Computed properties of Nb2NiSb (P21/m)

This crystal was modelled from Nb2NiAs (P21/m) by replacing As by Sb.

How was it computed?
The DFT code relaxed the cell in r2SCAN, with the DFT code's soft PAW datasets, plane waves to 500 eV, Gaussian smearing of 0.1 eV. A copy was also relaxed with the hybrid HISS and PBEsol.

Computing times, on virtual CPUs of a shared AMD EPYC server
Method | k-points | One run
r2SCAN | 7×10×5 | 1.7 min on 1 CPU
PBEsol | 7×10×5 | 62 s on 1 CPU
r2SCAN (second run) | 7×10×5 | 59 s on 1 CPU
HISS | 6×8×4 | 79 s on 4 CPUs
PBEsol+DMFT (w2dynamics) | 10×6×6 | not given
One run is the wall time to compute the 8-atom cell from scratch, at fixed geometry with those k-points, plus any analysis of its bands, orbitals and charges, which differs between methods. DMFT's k-points and times are for primitive cells, which can have fewer atoms, and one run covers its bands and all the iterations of its loop.

The properties listed below are for a state with no moment on Ni. HISS tends to make a metal's bands too wide and its moments too large, so a GGA is often nearer to measurement. HISS is a doubly range-separated hybrid on PBE, with exact exchange only at middle range. The density of states is a broadened average over interpolated bands, and can be 20% or more from the value at the Fermi level itself.

Where are the atoms?
The crystal is monoclinic (P21/m). Its primitive cell in POSCAR format:
Nb2NiSb
1.0
5.5893 0 0.1778
0 3.7451 0
-2.3826 0 6.5341
Ni Sb Nb
2 2 4
Direct
0.6728 0.75 0.2916
0.3272 0.25 0.7084
0.6257 0.75 0.7827
0.3743 0.25 0.2173
0.1599 0.75 0.4243
0.8401 0.25 0.5757
0.1578 0.75 0.9038
0.8422 0.25 0.0962

What is known of its stability?
At 0 K, PBEsol finds no imaginary vibration at the zone centre.

What does the calculation predict?
Property | Method and value
Formation energy (eV/atom) | r2SCAN gives −0.199, PBEsol gives −0.197
Volume per atom (Å³) | r2SCAN gives 17.30, HISS gives 16.85, PBEsol gives 16.92
Bulk modulus (GPa) | r2SCAN gives 170, PBEsol gives 176
Density of states at E_F (states/eV per atom) | r2SCAN gives 0.73, HISS gives 0.45, PBEsol gives 0.77
Shear modulus (GPa) | r2SCAN gives 46, PBEsol gives 45
Debye temperature from elasticity (K) | r2SCAN gives 297, PBEsol gives 292

It has no band gap in r2SCAN, and the states at the Fermi level are mainly Nb d and Ni d. It has none in HISS either. Dynamical mean-field theory (PBEsol+DMFT in w2dynamics; U = 3 eV and J = 0.48 eV on Nb d; U = 8.5 eV and J = 0.93 eV on Ni d; a static U of 2 eV on Sb p) describes the paramagnet at 600 K. Such results depend on U and J, and some true Mott insulators stay metals. The paramagnet is a Fermi liquid. It has a mass enhancement of 1.2 and no large unscreened d moment.